Relaxed structures: Ga4Te2SeS

In Ga4Te2SeS, every Ga atom was replaced by Al or In. Each began in the structure of Ga4Te2SeS, and the atoms and the lattice relaxed within its symmetry.

In4Te2SeS (P3m1), relaxed in PBE+D3(BJ):
{"group": "P3m1", "cell": {"a": 4.161, "c": 16.77}, "sites": [["In", "1a", 0, 0, 0.0851], ["In", "1a", 0, 0, 0.9195], ["In", "1c", "2/3", "1/3", 0.4109], ["In", "1c", "2/3", "1/3", 0.5784], ["S", "1b", "1/3", "2/3", 0.351], ["Se", "1b", "1/3", "2/3", 0.6508], ["Te", "1c", "2/3", "1/3", 0.1729], ["Te", "1c", "2/3", "1/3", 0.8313]]}
